Relaxed structures: InCrFBr2

One point defect at a time was put into InCrFBr2: Cr vacancy; In-on-Cr antisite; In vacancy. The perfect cell has 30 atoms. Its lattice was held, and the atoms relaxed.

InCrFBr2 (P4/mmm), spin-polarized, relaxed in r2SCAN:
{"group": "P4/mmm", "cell": {"a": 5.473, "c": 3.934}, "sites": [["Br", "2e", 0, 0.5, 0.5], ["Cr", "1d", 0.5, 0.5, 0.5], ["F", "1c", 0.5, 0.5, 0], ["In", "1a", 0, 0, 0]]}

InCrFBr2 (P4/mmm), spin-polarized, relaxed in r2SCAN+rVV10:
{"group": "P4/mmm", "cell": {"a": 5.423, "c": 3.918}, "sites": [["Br", "2e", 0, 0.5, 0.5], ["Cr", "1d", 0.5, 0.5, 0.5], ["F", "1c", 0.5, 0.5, 0], ["In", "1a", 0, 0, 0]]}

A neutral Cr vacancy in InCrFBr2 (P4/mmm), 30-atom cell, spin-polarized, relaxed in r2SCAN:
{"group": "I4/mmm", "cell": {"a": 7.74, "c": 23.605}, "sites": [["Br", "8h", 0.2294, 0.2294, 0], ["Br", "16m", 0.25, 0.25, 0.3327], ["Cr", "2a", 0, 0, 0], ["Cr", "4e", 0, 0, 0.1658], ["Cr", "4e", 0, 0, 0.3322], ["F", "4e", 0, 0, 0.0828], ["F", "4e", 0, 0, 0.2476], ["F", "4e", 0, 0, 0.4087], ["In", "4d", 0, 0.5, 0.25], ["In", "8g", 0, 0.5, 0.0792]]}

A neutral Cr vacancy in InCrFBr2 (P4/mmm), 30-atom cell, spin-polarized, relaxed in PBEsol:
{"group": "I4/mmm", "cell": {"a": 7.54, "c": 23.586}, "sites": [["Br", "8h", 0.2327, 0.2327, 0], ["Br", "16m", 0.2496, 0.2496, 0.3327], ["Cr", "2a", 0, 0, 0], ["Cr", "4e", 0, 0, 0.1658], ["Cr", "4e", 0, 0, 0.3321], ["F", "4e", 0, 0, 0.083], ["F", "4e", 0, 0, 0.2479], ["F", "4e", 0, 0, 0.4086], ["In", "4d", 0, 0.5, 0.25], ["In", "8g", 0, 0.5, 0.0791]]}

A neutral Cr vacancy in InCrFBr2 (P4/mmm), 30-atom cell, spin-polarized, relaxed in r2SCAN+rVV10:
{"group": "I4/mmm", "cell": {"a": 7.67, "c": 23.51}, "sites": [["Br", "8h", 0.2315, 0.2315, 0], ["Br", "16m", 0.25, 0.25, 0.3328], ["Cr", "2a", 0, 0, 0], ["Cr", "4e", 0, 0, 0.1661], ["Cr", "4e", 0, 0, 0.333], ["F", "4e", 0, 0, 0.0829], ["F", "4e", 0, 0, 0.2482], ["F", "4e", 0, 0, 0.4099], ["In", "4d", 0, 0.5, 0.25], ["In", "8g", 0, 0.5, 0.0792]]}

A neutral In-on-Cr antisite in InCrFBr2 (P4/mmm), 30-atom cell, spin-polarized, relaxed in r2SCAN:
{"group": "I4/mmm", "cell": {"a": 7.74, "c": 23.605}, "sites": [["Br", "8h", 0.2323, 0.2323, 0], ["Br", "16m", 0.2499, 0.2499, 0.1675], ["Cr", "2a", 0, 0, 0], ["Cr", "4e", 0, 0, 0.1636], ["Cr", "4e", 0, 0, 0.3262], ["F", "4e", 0, 0, 0.082], ["F", "4e", 0, 0, 0.2446], ["F", "4e", 0, 0, 0.4044], ["In", "2b", 0, 0, 0.5], ["In", "4d", 0, 0.5, 0.25], ["In", "8g", 0, 0.5, 0.084]]}

A neutral In-on-Cr antisite in InCrFBr2 (P4/mmm), 30-atom cell, spin-polarized, relaxed in PBEsol:
{"group": "I4/mmm", "cell": {"a": 7.54, "c": 23.586}, "sites": [["Br", "8h", 0.2316, 0.2316, 0], ["Br", "16m", 0.2499, 0.2499, 0.3324], ["Cr", "2a", 0, 0, 0], ["Cr", "4e", 0, 0, 0.1638], ["Cr", "4e", 0, 0, 0.3263], ["F", "4e", 0, 0, 0.082], ["F", "4e", 0, 0, 0.2451], ["F", "4e", 0, 0, 0.4045], ["In", "2b", 0, 0, 0.5], ["In", "4d", 0, 0.5, 0.25], ["In", "8g", 0, 0.5, 0.0849]]}

A neutral In-on-Cr antisite in InCrFBr2 (P4/mmm), 30-atom cell, spin-polarized, relaxed in r2SCAN+rVV10:
{"group": "I4/mmm", "cell": {"a": 7.67, "c": 23.51}, "sites": [["Br", "8h", 0.2336, 0.2336, 0], ["Br", "16m", 0.2499, 0.2499, 0.1675], ["Cr", "2a", 0, 0, 0], ["Cr", "4e", 0, 0, 0.1637], ["Cr", "4e", 0, 0, 0.3264], ["F", "4e", 0, 0, 0.082], ["F", "4e", 0, 0, 0.2448], ["F", "4e", 0, 0, 0.405], ["In", "2b", 0, 0, 0.5], ["In", "4d", 0, 0.5, 0.25], ["In", "8g", 0, 0.5, 0.084]]}

A neutral In vacancy in InCrFBr2 (P4/mmm), 30-atom cell, spin-polarized, relaxed in r2SCAN:
{"group": "I4/mmm", "cell": {"a": 7.74, "c": 23.605}, "sites": [["Br", "8f", 0.25, 0.25, 0.25], ["Br", "16m", 0.25, 0.25, 0.4174], ["Cr", "4d", 0, 0.5, 0.25], ["Cr", "8g", 0, 0.5, 0.0829], ["F", "4c", 0, 0.5, 0], ["F", "8g", 0, 0.5, 0.1665], ["In", "2b", 0, 0, 0.5], ["In", "4e", 0, 0, 0.1579], ["In", "4e", 0, 0, 0.3333]]}

A neutral In vacancy in InCrFBr2 (P4/mmm), 30-atom cell, spin-polarized, relaxed in PBEsol:
{"group": "I4/mmm", "cell": {"a": 7.54, "c": 23.586}, "sites": [["Br", "8f", 0.25, 0.25, 0.25], ["Br", "16m", 0.2499, 0.2499, 0.4173], ["Cr", "4d", 0, 0.5, 0.25], ["Cr", "8g", 0, 0.5, 0.0829], ["F", "4c", 0, 0.5, 0], ["F", "8g", 0, 0.5, 0.1665], ["In", "2b", 0, 0, 0.5], ["In", "4e", 0, 0, 0.1603], ["In", "4e", 0, 0, 0.3343]]}

A neutral In vacancy in InCrFBr2 (P4/mmm), 30-atom cell, spin-polarized, relaxed in r2SCAN+rVV10:
{"group": "I4/mmm", "cell": {"a": 7.67, "c": 23.51}, "sites": [["Br", "8f", 0.25, 0.25, 0.25], ["Br", "16m", 0.2493, 0.2493, 0.0823], ["Cr", "4d", 0, 0.5, 0.25], ["Cr", "8g", 0, 0.5, 0.0829], ["F", "4c", 0, 0.5, 0], ["F", "8g", 0, 0.5, 0.1665], ["In", "2b", 0, 0, 0.5], ["In", "4e", 0, 0, 0.1588], ["In", "4e", 0, 0, 0.3338]]}
